Relaxed structures: Ge5Si3

One point defect at a time was put into Ge5Si3: Ge vacancy (site 1 of 5); Ge vacancy (site 5 of 5); Kr interstitial. The perfect cell has 32 atoms. Its lattice was held, and the atoms relaxed.

Ge5Si3 (P3m1), relaxed in r2SCAN (VASP):
{"group": "P3m1", "cell": {"a": 3.933, "c": 12.914}, "sites": [["Ge", "1a", 0, 0, 0.0917], ["Ge", "1a", 0, 0, 0.4068], ["Ge", "1b", "1/3", "2/3", 0.6537], ["Ge", "1b", "1/3", "2/3", 0.8455], ["Ge", "1c", "2/3", "1/3", 0.1582], ["Si", "1a", 0, 0, 0.5925], ["Si", "1a", 0, 0, 0.9066], ["Si", "1c", "2/3", "1/3", 0.345]]}

Ge5Si3 (P3m1), relaxed in PBEsol (GPAW):
{"group": "P3m1", "cell": {"a": 3.943, "c": 12.935}, "sites": [["Ge", "1a", 0, 0, 0.5933], ["Ge", "1a", 0, 0, 0.9082], ["Ge", "1b", "1/3", "2/3", 0.1545], ["Ge", "1b", "1/3", "2/3", 0.3463], ["Ge", "1c", "2/3", "1/3", 0.8418], ["Si", "1a", 0, 0, 0.0935], ["Si", "1a", 0, 0, 0.4074], ["Si", "1c", "2/3", "1/3", 0.6549]]}

Ge5Si3 (P3m1), relaxed in LDA (CP2K):
{"group": "P3m1", "cell": {"a": 3.886, "c": 12.756}, "sites": [["Ge", "1a", 0, 0, 0.5932], ["Ge", "1a", 0, 0, 0.908], ["Ge", "1b", "1/3", "2/3", 0.1546], ["Ge", "1b", "1/3", "2/3", 0.3461], ["Ge", "1c", "2/3", "1/3", 0.8422], ["Si", "1a", 0, 0, 0.0934], ["Si", "1a", 0, 0, 0.4074], ["Si", "1c", "2/3", "1/3", 0.6551]]}

A neutral Ge vacancy (site 1 of 5) in Ge5Si3 (P3m1), 32-atom cell, relaxed in r2SCAN (VASP):
{"group": "P3m1", "cell": {"a": 7.867, "c": 12.914}, "sites": [["Ge", "1a", 0, 0, 0.9042], ["Ge", "1b", "1/3", "2/3", 0.8359], ["Ge", "1c", "2/3", "1/3", 0.1486], ["Ge", "1c", "2/3", "1/3", 0.3406], ["Ge", "3d", 0.1672, 0.3345, 0.1512], ["Ge", "3d", 0.1692, 0.3385, 0.3439], ["Ge", "3d", 0.3299, 0.165, 0.8336], ["Ge", "3d", 0.5006, 0.0012, 0.9006], ["Ge", "3d", 0.5008, 0.0016, 0.5898], ["Si", "1a", 0, 0, 0.0898], ["Si", "1a", 0, 0, 0.5711], ["Si", "1b", "1/3", "2/3", 0.6487], ["Si", "3d", 0.3217, 0.1609, 0.6445], ["Si", "3d", 0.5002, 0.0004, 0.0872], ["Si", "3d", 0.5012, 0.0025, 0.4051]]}

A neutral Ge vacancy (site 1 of 5) in Ge5Si3 (P3m1), 32-atom cell, relaxed in PBEsol (GPAW):
{"group": "P3m1", "cell": {"a": 7.886, "c": 12.935}, "sites": [["Ge", "1a", 0, 0, 0.9037], ["Ge", "1b", "1/3", "2/3", 0.8346], ["Ge", "1c", "2/3", "1/3", 0.1516], ["Ge", "1c", "2/3", "1/3", 0.3441], ["Ge", "3d", 0.1538, 0.3077, 0.3506], ["Ge", "3d", 0.1656, 0.3313, 0.1552], ["Ge", "3d", 0.3298, 0.1649, 0.8312], ["Ge", "3d", 0.5006, 0.0012, 0.9024], ["Ge", "3d", 0.5006, 0.0012, 0.5858], ["Si", "1a", 0, 0, 0.089], ["Si", "1a", 0, 0, 0.5648], ["Si", "1b", "1/3", "2/3", 0.6473], ["Si", "3d", 0.0004, 0.5002, 0.0904], ["Si", "3d", 0.0038, 0.5019, 0.4002], ["Si", "3d", 0.3217, 0.1608, 0.6413]]}

A neutral Ge vacancy (site 5 of 5) in Ge5Si3 (P3m1), 32-atom cell, relaxed in r2SCAN (VASP):
{"group": "P3m1", "cell": {"a": 7.867, "c": 12.914}, "sites": [["Ge", "1a", 0, 0, 0.3212], ["Ge", "1b", "1/3", "2/3", 0.5953], ["Ge", "1b", "1/3", "2/3", 0.9079], ["Ge", "1c", "2/3", "1/3", 0.8407], ["Ge", "3d", 0.0033, 0.5017, 0.1584], ["Ge", "3d", 0.1659, 0.3318, 0.8429], ["Ge", "3d", 0.3302, 0.1651, 0.5902], ["Ge", "3d", 0.3328, 0.1664, 0.9128], ["Ge", "3d", 0.5003, 0.0006, 0.3492], ["Si", "1b", "1/3", "2/3", 0.0931], ["Si", "1b", "1/3", "2/3", 0.4093], ["Si", "1c", "2/3", "1/3", 0.6498], ["Si", "3d", 0.166, 0.332, 0.6552], ["Si", "3d", 0.3236, 0.1618, 0.4023], ["Si", "3d", 0.3372, 0.1686, 0.0984]]}

A neutral Ge vacancy (site 5 of 5) in Ge5Si3 (P3m1), 32-atom cell, relaxed in PBEsol (GPAW):
{"group": "P3m1", "cell": {"a": 7.886, "c": 12.935}, "sites": [["Ge", "1a", 0, 0, 0.3241], ["Ge", "1b", "1/3", "2/3", 0.5936], ["Ge", "1b", "1/3", "2/3", 0.9088], ["Ge", "1c", "2/3", "1/3", 0.8466], ["Ge", "3d", 0.0013, 0.5006, 0.3438], ["Ge", "3d", 0.1654, 0.3307, 0.8426], ["Ge", "3d", 0.3294, 0.1647, 0.9176], ["Ge", "3d", 0.3307, 0.1653, 0.5893], ["Ge", "3d", 0.5018, 0.0036, 0.1517], ["Si", "1b", "1/3", "2/3", 0.0952], ["Si", "1b", "1/3", "2/3", 0.4072], ["Si", "1c", "2/3", "1/3", 0.6533], ["Si", "3d", 0.166, 0.332, 0.6548], ["Si", "3d", 0.3029, 0.1514, 0.1056], ["Si", "3d", 0.3286, 0.1643, 0.4002]]}

A neutral Ge vacancy (site 5 of 5) in Ge5Si3 (P3m1), 32-atom cell, relaxed in LDA (CP2K):
{"group": "P3m1", "cell": {"a": 7.772, "c": 12.756}, "sites": [["Ge", "1a", 0, 0, 0.3219], ["Ge", "1b", "1/3", "2/3", 0.5945], ["Ge", "1b", "1/3", "2/3", 0.9081], ["Ge", "1c", "2/3", "1/3", 0.8455], ["Ge", "3d", 0.0005, 0.5003, 0.3461], ["Ge", "3d", 0.1658, 0.3316, 0.8433], ["Ge", "3d", 0.3302, 0.1651, 0.9148], ["Ge", "3d", 0.3303, 0.1652, 0.5899], ["Ge", "3d", 0.5002, 0.0004, 0.1549], ["Si", "1b", "1/3", "2/3", 0.094], ["Si", "1b", "1/3", "2/3", 0.4081], ["Si", "1c", "2/3", "1/3", 0.652], ["Si", "3d", 0.166, 0.3321, 0.6551], ["Si", "3d", 0.3173, 0.1586, 0.1022], ["Si", "3d", 0.3264, 0.1632, 0.4009]]}

A neutral Kr interstitial in Ge5Si3 (P3m1), 32-atom cell, relaxed in r2SCAN (VASP):
33
Lattice="7.8667 0 0 -3.9333 6.8128 0 0 0 12.9142" pbc="T T T"
Kr 0.02 2.053 0.802
Si 5.186 3.612 1.04
Si 2.56 3.757 1.007
Si 3.748 5.814 1.007
Si 0.013 6.599 1.244
Ge 3.808 2.014 2.126
Ge -1.985 5.605 2.126
Ge 6.176 0.177 2.543
Ge 0.789 4.473 2.543
Ge -0.013 2.072 4.163
Ge 3.906 2.112 4.582
Ge -2.021 5.471 4.582
Ge 1.93 5.492 4.645
Si 5.978 3.155 5.217
Si 1.856 3.136 5.291
Si -0.058 6.64 5.329
Si 3.933 6.734 5.291
Ge 5.913 3.193 7.602
Ge 1.915 3.199 7.664
Ge -0.048 6.634 7.712
Ge 3.909 6.652 7.664
Si 3.921 4.342 8.246
Si 1.932 0.949 8.521
Si 5.866 0.948 8.478
Si -0.034 4.355 8.478
Ge 3.906 4.351 10.569
Ge 1.951 0.938 10.933
Ge 5.873 0.948 10.894
Ge -0.03 4.349 10.894
Ge 2.035 3.274 11.622
Ge 5.77 3.275 11.634
Ge 3.903 6.51 11.622
Ge -0.006 6.61 11.765

A neutral Kr interstitial in Ge5Si3 (P3m1), 32-atom cell, relaxed in PBEsol (GPAW):
33
Lattice="7.886 0 0 -3.943 6.8295 0 0 0 12.9354" pbc="T T T"
Kr 0.009 2.064 0.774
Si 2.545 3.778 1.029
Si 3.735 5.841 1.029
Si 5.205 3.618 1.064
Si 0.053 6.592 1.244
Ge 3.794 2.001 2.131
Ge -1.986 5.648 2.131
Ge 6.189 0.225 2.592
Ge 0.749 4.461 2.592
Ge -0.015 2.078 4.091
Ge 3.925 2.108 4.588
Ge -2.014 5.48 4.588
Ge 1.956 5.493 4.659
Si 6.009 3.153 5.207
Si 1.855 3.124 5.283
Si -0.043 6.647 5.334
Si 3.958 6.765 5.283
Ge 5.934 3.196 7.602
Ge 1.91 3.202 7.671
Ge -0.052 6.652 7.726
Ge 3.918 6.679 7.671
Si 3.93 4.353 8.229
Si 1.935 0.952 8.548
Si 5.877 0.951 8.494
Si -0.036 4.368 8.494
Ge 3.908 4.366 10.573
Ge 5.895 0.959 10.916
Ge -0.034 4.349 10.916
Ge 1.96 0.938 10.97
Ge 2.04 3.282 11.652
Ge 5.772 3.29 11.663
Ge 3.913 6.526 11.652
Ge 0.007 6.619 11.779
